Relaxed structures from a DFT study of interstitial Ta in As2Se3 (C2/m)

They can include metastable forms and reference structures, such as a clean host or a free molecule. Learned potentials proposed many of the starting structures, and made any amorphous part.

A periodic cell (20 As and 30 Se atoms), relaxed in HSE06:
50
Lattice="-0.8078 0 9.4708 6.8407 -9.333 0.0162 6.8407 9.333 0.0162" pbc="T T T"
Se 5.079 -1.776 0.193
Se 5.024 -5.604 0.256
Se 4.995 1.903 0.272
Se 11.814 -0.01 0.39
Se 4.943 5.593 0.355
As 2.781 -1.723 1.224
As 2.665 1.839 1.215
As 9.575 3.717 1.175
As 9.535 -3.766 1.396
As 9.522 -0.02 1.369
Se 7.027 0.03 2.717
Se 7.083 -7.464 2.78
Se 7.018 -3.719 2.773
Se 7.12 3.835 2.804
Se 7.169 7.42 2.808
Se 10.212 -1.861 3.196
Se 3.465 0.021 3.17
Se 10.246 1.846 3.221
Se 3.417 3.8 3.183
Se 3.581 -3.768 3.405
As 8.06 -5.603 4.108
As 7.975 -1.831 4.064
As 1.253 0.011 4.072
As 8.028 1.89 4.062
As 8.112 5.627 4.208
As 4.606 -2.195 5.065
As 4.771 -5.747 5.377
As 11.681 -0.029 5.486
As 4.917 1.944 5.47
As 4.834 5.645 5.466
Se 2.653 1.957 6.196
Se 9.421 -3.684 6.343
Se 2.579 -1.89 6.262
Se 9.455 -0.012 6.339
Se 9.41 3.681 6.347
Se 5.752 -3.834 6.533
Se 5.783 -7.531 6.839
Se 5.794 3.84 6.824
Se 5.811 7.474 6.813
Se 5.747 0.143 6.855
As 3.309 -3.74 8.017
As 3.608 0.057 8.102
As 3.286 3.776 8.14
As 10.118 -1.861 8.234
As 10.232 1.818 8.225
Se 7.931 5.622 9.104
Se 7.848 -5.621 9.169
Se 7.852 -1.826 9.185
Se 7.881 1.93 9.216
Se 0.981 -0.018 9.261

A periodic cell (20 As, 30 Se and 1 Ta atoms, charge -1), relaxed in r2SCAN+rVV10 with forces of up to 0.12 eV/Å left:
51
Lattice="-0.8078 0 9.4708 6.8407 -9.333 0.0162 6.8407 9.333 0.0162" pbc="T T T"
Se 5.173 1.931 0.145
Se 5.079 -5.608 0.186
Se 5.084 -1.86 0.186
Se 12.018 -0.061 0.164
Se 5.214 5.603 0.181
As 9.776 -3.732 1.17
As 2.719 -1.868 1.312
As 9.559 3.733 1.331
As 9.602 -0.106 1.428
As 2.77 1.971 1.407
Se 6.972 -3.736 2.586
Se 7.272 -7.454 2.754
Se 7.276 -0.015 2.756
Se 7.274 3.637 2.806
Se 7.279 7.561 2.803
Se 10.63 -1.869 3.209
Se 3.794 3.737 3.198
Se 3.567 -3.732 3.264
Se 3.684 -0.003 3.288
Se 10.525 1.863 3.304
As 8.168 5.598 4.141
As 1.473 -0.026 4.221
As 8.319 1.902 4.245
As 7.275 -5.511 4.253
Ta 9.28 -3.733 4.327
As 7.272 -1.959 4.252
As 5.028 5.597 4.924
As 4.612 -5.647 5.295
As 4.61 -1.822 5.297
As 11.552 -0.015 5.293
As 4.711 1.877 5.273
Se 9.356 -0.057 6.285
Se 2.517 1.923 6.27
Se 2.33 -1.819 6.379
Se 9.171 3.685 6.392
Se 5.666 3.794 6.626
Se 5.667 7.403 6.628
Se 5.698 -7.437 6.674
Se 8.802 -3.732 6.651
Se 5.697 -0.03 6.677
Se 5.517 -3.735 6.776
As 3.354 -3.731 8.115
As 10.35 -1.813 8.1
As 3.329 0.011 8.119
As 10.169 1.845 8.141
As 3.504 3.682 8.08
Se 7.9 -5.634 9.34
Se 7.898 -1.839 9.342
Se 1.036 0.028 9.309
Se 7.875 1.841 9.322
Se 7.748 5.597 9.414

A periodic cell (20 As, 30 Se and 1 Ta atoms, net moment 1 μB), relaxed in HSE06:
51
Lattice="-0.8078 0 9.4708 6.8407 -9.333 0.0162 6.8407 9.333 0.0162" pbc="T T T"
Se 5.089 1.833 0.161
Se 5.052 -5.553 0.263
Se 5.082 -1.814 0.282
Se 11.915 0.019 0.404
Se 4.972 5.628 0.399
As 9.53 -3.727 0.922
As 2.787 -1.84 1.174
As 9.585 0.148 1.317
As 2.813 1.673 1.322
As 9.652 3.807 1.394
Se 7.069 0.087 2.518
Se 6.681 -4.232 2.58
Se 7.093 -7.689 2.734
Se 7.189 3.8 2.66
Se 7.155 7.39 2.79
Se 3.54 -3.791 3.248
Se 3.503 0.054 3.177
Se 10.268 1.834 3.152
Se 3.895 3.739 3.185
Ta 8.925 -3.829 3.47
Se 10.316 -1.642 3.477
As 7.958 1.855 3.926
As 1.254 -0.113 4.071
As 8.159 5.575 4.122
As 8.013 -1.424 4.202
As 7.293 -5.805 4.252
As 4.635 2.293 5.011
As 4.92 -5.693 5.367
As 5 -1.895 5.423
As 4.998 5.814 5.408
As 11.765 0.045 5.606
Se 9.532 -3.67 6.097
Se 2.726 -1.928 6.136
Se 2.59 1.981 6.247
Se 9.541 0.057 6.494
Se 9.312 3.676 6.507
Se 5.786 3.834 6.577
Se 5.85 -3.865 6.656
Se 5.825 -7.386 6.932
Se 5.827 -0.163 6.889
Se 5.904 7.554 6.92
As 3.317 -3.867 8.019
As 3.342 3.619 7.953
As 3.683 -0.079 8.101
As 10.165 1.968 8.171
As 10.312 -1.682 8.299
Se 7.931 -5.562 9.031
Se 7.93 -1.851 9.092
Se 7.88 1.867 9.242
Se 7.945 5.631 9.204
Se 1.037 -0.016 9.3

A periodic cell (20 As, 30 Se and 1 Ta atoms, charge -1), relaxed in r2SCAN+rVV10:
51
Lattice="-0.8078 0 9.4708 6.8407 -9.333 0.0162 6.8407 9.333 0.0162" pbc="T T T"
Se 5.083 -5.606 0.18
Se 5.082 -1.862 0.176
Se 12.006 -0.049 0.168
Se 5.166 1.922 0.154
Se 5.191 5.599 0.197
As 9.748 -3.73 1.182
As 2.731 -1.871 1.31
As 9.573 3.739 1.323
As 9.599 -0.092 1.419
As 2.765 1.956 1.395
Se 6.929 -3.733 2.546
Se 7.276 -7.453 2.758
Se 7.275 -0.015 2.758
Se 7.299 3.634 2.815
Se 7.298 7.563 2.811
Se 10.632 -1.863 3.219
Se 3.795 3.729 3.205
Se 3.562 -3.736 3.268
Se 3.682 -0.001 3.276
Se 10.521 1.867 3.29
As 7.258 -5.489 4.224
As 7.26 -1.977 4.223
As 1.484 -0.031 4.246
As 8.158 5.6 4.155
Ta 9.298 -3.734 4.313
As 8.328 1.901 4.27
As 5.048 5.596 4.939
As 4.627 -5.65 5.299
As 4.626 -1.821 5.297
As 11.558 -0.021 5.307
As 4.716 1.886 5.288
Se 9.358 -0.065 6.293
Se 2.515 1.928 6.274
Se 2.326 -1.818 6.377
Se 9.164 3.685 6.387
Se 8.822 -3.732 6.64
Se 5.666 3.803 6.642
Se 5.665 7.394 6.642
Se 5.713 -7.439 6.684
Se 5.706 -0.029 6.685
Se 5.514 -3.735 6.764
As 3.344 -3.735 8.117
As 10.328 -1.82 8.114
As 3.333 0.014 8.104
As 10.175 1.849 8.121
As 3.483 3.685 8.094
Se 7.895 -5.632 9.332
Se 7.894 -1.839 9.333
Se 1.039 0.034 9.305
Se 7.883 1.83 9.318
Se 7.754 5.6 9.399

A periodic cell (20 As, 30 Se and 1 Ta atoms, net moment 1 μB), relaxed in DD-RSH-CAM:
51
Lattice="-0.8078 0 9.4708 6.8407 -9.333 0.0162 6.8407 9.333 0.0162" pbc="T T T"
Se 5.107 1.845 0.167
Se 5.072 -5.564 0.261
Se 5.087 -1.825 0.258
Se 11.93 0.024 0.389
Se 4.997 5.62 0.376
As 9.542 -3.739 0.914
As 2.788 -1.838 1.197
As 9.579 0.125 1.311
As 2.809 1.722 1.311
As 9.645 3.785 1.391
Se 6.683 -4.214 2.549
Se 7.075 0.069 2.51
Se 7.119 -7.667 2.718
Se 7.193 3.805 2.675
Se 7.166 7.392 2.782
Se 3.516 0.064 3.204
Se 10.279 1.823 3.176
Se 3.896 3.722 3.172
Se 3.563 -3.787 3.27
Ta 8.938 -3.842 3.469
Se 10.332 -1.653 3.476
As 7.965 1.842 3.935
As 1.254 -0.099 4.074
As 8.176 5.583 4.146
As 8.017 -1.434 4.204
As 7.25 -5.778 4.255
As 4.605 2.225 5.005
As 4.826 -5.654 5.353
As 4.98 -1.877 5.407
As 5.022 5.775 5.42
As 11.766 0.043 5.596
Se 9.544 -3.687 6.093
Se 2.708 -1.904 6.167
Se 2.558 1.965 6.256
Se 9.535 0.045 6.483
Se 9.297 3.685 6.491
Se 5.784 3.787 6.604
Se 5.811 -3.852 6.666
Se 5.797 -7.357 6.918
Se 5.812 -0.13 6.862
Se 5.908 7.542 6.923
As 3.333 -3.836 8.042
As 3.39 3.622 7.953
As 3.653 -0.052 8.094
As 10.196 1.964 8.166
As 10.331 -1.687 8.274
Se 7.925 -5.589 9.049
Se 7.929 -1.841 9.095
Se 7.933 5.628 9.225
Se 1.042 -0.012 9.293
Se 7.88 1.881 9.258
